Relaxed structures: RhSi

Films of RhSi with (001) faces were cut to different thicknesses. Each has the bulk's composition, and bare surfaces. The in-plane lattice was held at the bulk's, and all atoms relaxed.

The (001) surface of RhSi (P21/c), 5.1 Å film, relaxed in PBE (GPAW):
8
Lattice="4.6229 0 0 0 4.6065 0 0 0 16.7726" pbc="T T F"
Si 0.035 0.765 6.834
Rh 2.383 1.532 6.82
Rh 0.097 3.066 7.629
Si 2.411 3.851 7.598
Rh 0.943 0.763 9.143
Si 3.252 1.548 9.174
Si 1.005 3.068 9.938
Rh 3.281 3.835 9.952

The (001) surface of RhSi (P21/c), 7.7 Å film, relaxed in PBE (GPAW):
12
Lattice="4.6229 0 0 0 4.6065 0 0 0 19.3251" pbc="T T F"
Rh 2.401 1.529 6.832
Si 0.058 0.743 6.873
Si 2.438 3.85 7.545
Rh 0.097 3.035 7.725
Rh 1.105 0.698 9.179
Si 3.36 1.604 9.244
Si 1.11 3.002 10.081
Rh 3.364 3.909 10.147
Rh 4.372 1.571 11.6
Si 2.031 0.756 11.78
Rh 2.068 3.078 12.493
Si 4.411 3.864 12.452

The (001) surface of RhSi (P21/c), 10.2 Å film, relaxed in PBE (GPAW):
16
Lattice="4.6229 0 0 0 4.6065 0 0 0 21.8777" pbc="T T F"
Rh 2.414 1.537 6.846
Si 0.069 0.746 6.889
Si 2.437 3.856 7.542
Rh 0.091 3.035 7.737
Rh 1.109 0.703 9.17
Si 3.369 1.615 9.272
Si 1.123 3.005 10.036
Rh 3.365 3.93 10.222
Rh 4.533 1.626 11.656
Si 2.152 0.702 11.842
Si 4.528 3.918 12.606
Rh 2.166 3.006 12.708
Rh 3.184 0.732 14.141
Si 0.838 1.553 14.336
Si 3.206 3.049 14.989
Rh 0.861 3.84 15.031
